MoCrIr6 (P4/mmm)

This crystal was built from VCrIr6 (P4/mmm) by replacing V by Ta, then replacing Ta by Mo.

VASP relaxed the cell in r2SCAN, with PBE PAW potentials (Cr, Mo_sv, Ir), a 450 eV cutoff, Gaussian smearing of 0.1 eV. A copy was also relaxed with PBEsol (VASP) and the machine-learned potential MACE-MPA-0.

Computing times, on virtual CPUs of a shared Intel Xeon server
Method | k-points | One run
r2SCAN (VASP) | 7×7×10 | not given
r2SCAN (GPAW) | 7×7×10 | 5.5 min on 8 CPUs
PBEsol (VASP) | 7×7×10 | not given
MS0 (VASP) | 7×7×10 | not given
MACE-MPA-0 | n/a | under 1 s on 1 CPU
PBEsol+DMFT (w2dynamics) | 10×8×8 | not given
One run is the wall time to compute the 8-atom cell from scratch, at fixed geometry with those k-points, plus any analysis of its bands, orbitals and charges, which differs between methods. DMFT's k-points and times are for primitive cells, which can have fewer atoms, and one run covers its bands and all the iterations of its loop.

r2SCAN tends to overstate a metal's moments. The density of states is a broadened average over interpolated bands, and can be 20% or more from the value at the Fermi level itself. Bulk MoCrIr6 was computed with parallel spins. At its relaxed geometry under PBEsol, one antiparallel start ends about 145 meV per magnetic atom higher, and no other order was tried. That test may not hold for r2SCAN, which finds much larger moments.

Property | Method and value
Formation energy (eV/atom) | r2SCAN gives −0.296, PBEsol gives −0.259, MACE-MPA-0 gives −0.255
Spin moment per atom (μB) | r2SCAN gives 0.28, PBEsol gives 0.23
Volume per atom (Å³) | r2SCAN gives 14.22, PBEsol gives 13.92, MACE-MPA-0 gives 14.38
Bulk modulus (GPa) | MACE-MPA-0 gives 344
Density of states at E_F (states/eV per atom) | r2SCAN gives 0.61, PBEsol gives 0.65

It has no band gap in r2SCAN, and the states at the Fermi level are mainly Ir d and Cr d. Dynamical mean-field theory (PBEsol+DMFT in w2dynamics; U = 4.5 eV and J = 0.7 eV on Cr d; U = 3.2 eV and J = 0.53 eV on Mo d) describes the paramagnet at 600 K. Such results depend on U and J. The paramagnet is a bad metal, in which d electrons of Cr scatter too strongly to form quasiparticles, so it has no mass enhancement. It has unscreened d moments of up to 2.0 μB.

At 0 K, MACE-MPA-0 finds no imaginary vibration in a supercell of 64 atoms.

The crystal is tetragonal, P4/mmm (No. 123), with a = 5.438 Å, c = 3.847 Å. Its sites are Mo 1a (0, 0, 0); Cr 1c (1/2, 1/2, 0); Ir 2f (0, 1/2, 0), 4k (0.250, 0.250, 1/2).